Crystal record: VWMoGe6 (Fmm2)

The starting structure is that of MoGe2 (I4/mmm), with 1/3 of the Mo replaced by V and 1/3 of the Mo replaced by W in one ordered arrangement.

We optimised the atoms and lattice with plane-wave r2SCAN in VASP, keeping the symmetry. For comparison we relaxed it with PBEsol (VASP) and the machine-learned potential PET-OMat-S.

Computing times, on virtual CPUs of a shared Intel Xeon server
Method | k-points | One run
r2SCAN (VASP) | 8×8×8 | not given
r2SCAN (GPAW) | 8×8×8 | 19 min on 2 CPUs
PBEsol (VASP) | 8×8×8 | not given
r2SCAN+rVV10 (VASP) | 8×8×8 | not given
MS0 (VASP) | 8×8×8 | not given
PET-OMat-S | n/a | under 1 s on 1 CPU
PBEsol+DMFT (w2dynamics) | 8×8×8 | not given
One run is the wall time to compute the 9-atom cell from scratch, at fixed geometry with those k-points, plus any analysis of its bands, orbitals and charges, which differs between methods. DMFT's k-points and times are for primitive cells, which can have fewer atoms, and one run covers its bands and all the iterations of its loop.

The density of states is a broadened average over interpolated bands, and can be 20% or more from the value at the Fermi level itself.

The crystal is orthorhombic (Fmm2). Its primitive cell in POSCAR format:
VWMoGe6
1.0
4.6701 0 0
-2.3351 -4.0948 0
-2.3351 0 -7.0021
V Ge Mo W
1 6 1 1
Direct
0.3332 0 0.6663
0.3367 0.6762 0.9972
0.6605 0.3238 0.9972
0.0064 0.6763 0.3365
0.3301 0.3237 0.3365
0.6714 0.6765 0.6663
0.9949 0.3235 0.6663
0.6661 0 0.3321
0.0007 0 0.0015

Property | r2SCAN | PBEsol | PET-OMat-S
Formation energy (eV/atom) | −0.029 | −0.168 | −0.067
Volume per atom (Å³) | 14.88 | 14.71 | 15.28
Bulk modulus (GPa) | n/a | n/a | 149
Density of states at E_F (states/eV per atom) | 0.37 | 0.39 | n/a

It has no band gap in r2SCAN, and the states at the Fermi level are mainly V d and Mo d. Dynamical mean-field theory (PBEsol+DMFT in w2dynamics; U = 3.2 eV and J = 0.53 eV on Mo d; U = 4.9 eV and J = 0.64 eV on V d) describes the paramagnet at 600 K. Such results depend on U and J. The paramagnet is a Fermi liquid. It has a mass enhancement of 1.2 and no large unscreened d moment.

At 0 K, PET-OMat-S finds no imaginary vibration in a supercell of 72 atoms.